Relaxed structures: Ba2AuAg3Sn4

In Ba2AuAg3Sn4, one Au atom in 4 was replaced by Pd or In. All runs used one cell of 40 atoms, in which the atoms and the lattice relaxed.

Ba2AuAg3Sn4 (P-4m2), relaxed in HSE06:
{"group": "P-4m2", "cell": {"a": 4.833, "c": 11.524}, "sites": [["Ag", "1a", 0, 0, 0], ["Ag", "2g", 0, 0.5, 0.6355], ["Au", "1b", 0.5, 0.5, 0], ["Ba", "2g", 0, 0.5, 0.2419], ["Sn", "1c", 0.5, 0.5, 0.5], ["Sn", "1d", 0, 0, 0.5], ["Sn", "2g", 0, 0.5, 0.8782]]}

Ba2AuAg3Sn4 (P-4m2), relaxed in HSEsol:
{"group": "P-4m2", "cell": {"a": 4.77, "c": 11.357}, "sites": [["Ag", "1a", 0, 0, 0], ["Ag", "2g", 0, 0.5, 0.6349], ["Au", "1b", 0.5, 0.5, 0], ["Ba", "2g", 0, 0.5, 0.2425], ["Sn", "1c", 0.5, 0.5, 0.5], ["Sn", "1d", 0, 0, 0.5], ["Sn", "2g", 0, 0.5, 0.8776]]}

Pd substituting for Au in Ba2AuAg3Sn4 (P-4m2), 1 in 4, relaxed in r2SCAN:
{"group": "I-4m2", "cell": {"a": 9.689, "c": 22.738}, "sites": [["Ag", "8g", 0.2491, 0.2491, 0], ["Ag", "8i", 0, 0.2496, 0.6835], ["Ag", "8i", 0, 0.2498, 0.1822], ["Au", "2b", 0, 0, 0.5], ["Au", "4f", 0, 0.5, 0.001], ["Ba", "8i", 0, 0.2513, 0.8784], ["Ba", "8i", 0, 0.2515, 0.3794], ["Pd", "2a", 0, 0, 0], ["Sn", "2c", 0, 0.5, 0.25], ["Sn", "2d", 0, 0.5, 0.75], ["Sn", "4e", 0, 0, 0.2499], ["Sn", "8h", 0.2491, 0.2509, 0.25], ["Sn", "8i", 0, 0.2436, 0.0591], ["Sn", "8i", 0, 0.25, 0.5606]]}

Pd substituting for Au in Ba2AuAg3Sn4 (P-4m2), 1 in 4, relaxed in PBEsol:
{"group": "I-4m2", "cell": {"a": 9.574, "c": 22.448}, "sites": [["Ag", "8g", 0.2493, 0.2493, 0], ["Ag", "8i", 0, 0.2496, 0.6835], ["Ag", "8i", 0, 0.2501, 0.1823], ["Au", "2b", 0, 0, 0.5], ["Au", "4f", 0, 0.5, 0.0012], ["Ba", "8i", 0, 0.2512, 0.8784], ["Ba", "8i", 0, 0.2515, 0.3794], ["Pd", "2a", 0, 0, 0], ["Sn", "2c", 0, 0.5, 0.25], ["Sn", "2d", 0, 0.5, 0.75], ["Sn", "4e", 0, 0, 0.2497], ["Sn", "8h", 0.2491, 0.2509, 0.25], ["Sn", "8i", 0, 0.2435, 0.0598], ["Sn", "8i", 0, 0.2502, 0.5613]]}

Pd substituting for Au in Ba2AuAg3Sn4 (P-4m2), 1 in 4, relaxed in HSE06:
{"group": "I-4m2", "cell": {"a": 9.687, "c": 22.872}, "sites": [["Ag", "8g", 0.25, 0.25, 0], ["Ag", "8i", 0, 0.2495, 0.6829], ["Ag", "8i", 0, 0.2498, 0.1812], ["Au", "2b", 0, 0, 0.5], ["Au", "4f", 0, 0.5, 0.0008], ["Ba", "8i", 0, 0.2514, 0.8784], ["Ba", "8i", 0, 0.2516, 0.3793], ["Pd", "2a", 0, 0, 0], ["Sn", "2c", 0, 0.5, 0.25], ["Sn", "2d", 0, 0.5, 0.75], ["Sn", "4e", 0, 0, 0.2497], ["Sn", "8h", 0.2488, 0.2512, 0.25], ["Sn", "8i", 0, 0.2433, 0.0581], ["Sn", "8i", 0, 0.2499, 0.5605]]}

Pd substituting for Au in Ba2AuAg3Sn4 (P-4m2), 1 in 4, relaxed in HSEsol:
{"group": "I-4m2", "cell": {"a": 9.563, "c": 22.539}, "sites": [["Ag", "8g", 0.25, 0.25, 0], ["Ag", "8i", 0, 0.2494, 0.6832], ["Ag", "8i", 0, 0.2499, 0.1815], ["Au", "2b", 0, 0, 0.5], ["Au", "4f", 0, 0.5, 0.0008], ["Ba", "8i", 0, 0.2513, 0.8782], ["Ba", "8i", 0, 0.2516, 0.3792], ["Pd", "2a", 0, 0, 0], ["Sn", "2c", 0, 0.5, 0.25], ["Sn", "2d", 0, 0.5, 0.75], ["Sn", "4e", 0, 0, 0.2497], ["Sn", "8h", 0.2488, 0.2512, 0.25], ["Sn", "8i", 0, 0.2436, 0.0585], ["Sn", "8i", 0, 0.2499, 0.5608]]}

In substituting for Au in Ba2AuAg3Sn4 (P-4m2), 1 in 4, relaxed in r2SCAN:
{"group": "I-4m2", "cell": {"a": 9.61, "c": 23.313}, "sites": [["Ag", "8g", 0.2476, 0.2476, 0], ["Ag", "8i", 0, 0.2495, 0.1843], ["Ag", "8i", 0, 0.2502, 0.6818], ["Au", "2b", 0, 0, 0.5], ["Au", "4f", 0, 0.5, 0.502], ["Ba", "8i", 0, 0.2481, 0.378], ["Ba", "8i", 0, 0.2518, 0.8773], ["In", "2a", 0, 0, 0], ["Sn", "2c", 0, 0.5, 0.25], ["Sn", "2d", 0, 0.5, 0.75], ["Sn", "4e", 0, 0, 0.2508], ["Sn", "8h", 0.2488, 0.2512, 0.75], ["Sn", "8i", 0, 0.2494, 0.5614], ["Sn", "8i", 0, 0.2598, 0.066]]}

In substituting for Au in Ba2AuAg3Sn4 (P-4m2), 1 in 4, relaxed in PBEsol:
{"group": "I-4m2", "cell": {"a": 9.509, "c": 22.961}, "sites": [["Ag", "8g", 0.2474, 0.2474, 0], ["Ag", "8i", 0, 0.2494, 0.1847], ["Ag", "8i", 0, 0.2504, 0.6819], ["Au", "2b", 0, 0, 0.5], ["Au", "4f", 0, 0.5, 0.5021], ["Ba", "8i", 0, 0.2478, 0.3779], ["Ba", "8i", 0, 0.2514, 0.8774], ["In", "2a", 0, 0, 0], ["Sn", "2c", 0, 0.5, 0.25], ["Sn", "2d", 0, 0.5, 0.75], ["Sn", "4e", 0, 0, 0.251], ["Sn", "8h", 0.2486, 0.2514, 0.75], ["Sn", "8i", 0, 0.2492, 0.5619], ["Sn", "8i", 0, 0.2606, 0.0664]]}

In substituting for Au in Ba2AuAg3Sn4 (P-4m2), 1 in 4, relaxed in HSE06:
{"group": "I-4m2", "cell": {"a": 9.586, "c": 23.539}, "sites": [["Ag", "8g", 0.2473, 0.2473, 0], ["Ag", "8i", 0, 0.2496, 0.1834], ["Ag", "8i", 0, 0.2501, 0.6808], ["Au", "2b", 0, 0, 0.5], ["Au", "4f", 0, 0.5, 0.5018], ["Ba", "8i", 0, 0.2484, 0.3781], ["Ba", "8i", 0, 0.2515, 0.8774], ["In", "2a", 0, 0, 0], ["Sn", "2c", 0, 0.5, 0.25], ["Sn", "2d", 0, 0.5, 0.75], ["Sn", "4e", 0, 0, 0.2509], ["Sn", "8h", 0.2487, 0.2513, 0.75], ["Sn", "8i", 0, 0.2494, 0.5611], ["Sn", "8i", 0, 0.2597, 0.066]]}

In substituting for Au in Ba2AuAg3Sn4 (P-4m2), 1 in 4, relaxed in HSEsol:
{"group": "I-4m2", "cell": {"a": 9.444, "c": 23.249}, "sites": [["Ag", "8g", 0.2474, 0.2474, 0], ["Ag", "8i", 0, 0.2494, 0.1835], ["Ag", "8i", 0, 0.2502, 0.681], ["Au", "2b", 0, 0, 0.5], ["Au", "4f", 0, 0.5, 0.5017], ["Ba", "8i", 0, 0.2481, 0.3777], ["Ba", "8i", 0, 0.2515, 0.8772], ["In", "2a", 0, 0, 0], ["Sn", "2c", 0, 0.5, 0.25], ["Sn", "2d", 0, 0.5, 0.75], ["Sn", "4e", 0, 0, 0.2509], ["Sn", "8h", 0.2488, 0.2512, 0.75], ["Sn", "8i", 0, 0.2495, 0.5616], ["Sn", "8i", 0, 0.2599, 0.0662]]}
